InGa5P4 (R3m)

The starting structure is that of InGa5As4 (R3m), with As replaced by P.

Method
LDA: plane-wave DFT (Quantum ESPRESSO), gave the structure
SevenNet-0: machine-learned potential, relaxed for itself
RPBE: plane-wave DFT (VASP), relaxed for itself

Computing times, on virtual CPUs of a shared server
Method | k-points | One run
LDA (Quantum ESPRESSO) | 9×9×9 | 8.8 min on 16 CPUs
RPBE (VASP) | 9×9×9 | not given
r2SCAN+rVV10 (VASP) | 9×9×9 | not given
SevenNet-0 | n/a | under 1 s on 1 CPU
One run is the wall time to compute the 10-atom cell from scratch, at fixed geometry with those k-points, plus any analysis of its bands, orbitals and charges, which differs between methods.

The density of states is a broadened average over interpolated bands, and can be 20% or more from the value at the Fermi level itself. The formation energy's elemental references include orthorhombic P.

Structure
The crystal is trigonal (R3m). Its primitive cell in JSON:
{"lattice_angstrom": [[-3.7884, 0.0, 0.0], [1.8942, -3.2808, 0.0], [1.8942, 1.0936, 16.7076]], "species": ["P", "P", "P", "P", "Ga", "Ga", "Ga", "Ga", "Ga", "In"], "fractional": [[0.1123, 0.0561, 0.1684], [0.9041, 0.4521, 0.3562], [0.6953, 0.8476, 0.5429], [0.4864, 0.2432, 0.7297], [0.0202, 0.0101, 0.0302], [0.8112, 0.4056, 0.2168], [0.6025, 0.8013, 0.4038], [0.3936, 0.1968, 0.5904], [0.1853, 0.5926, 0.7779], [0.2891, 0.6445, 0.9336]]}

Properties
Method | Formation energy (eV/atom) | Volume per atom (Å³) | Bulk modulus (GPa) | Density of states at E_F (states/eV per atom)
LDA | −0.272 | 20.77 | n/a | 0.07
SevenNet-0 | −0.276 | 22.19 | 56 | n/a
RPBE | −0.284 | 22.94 | n/a | 0.07

It has no band gap in LDA, and the states at the Fermi level are mainly Ga p and In p.

Stability
At 0 K, SevenNet-0 finds a vibration that is very soft or unstable.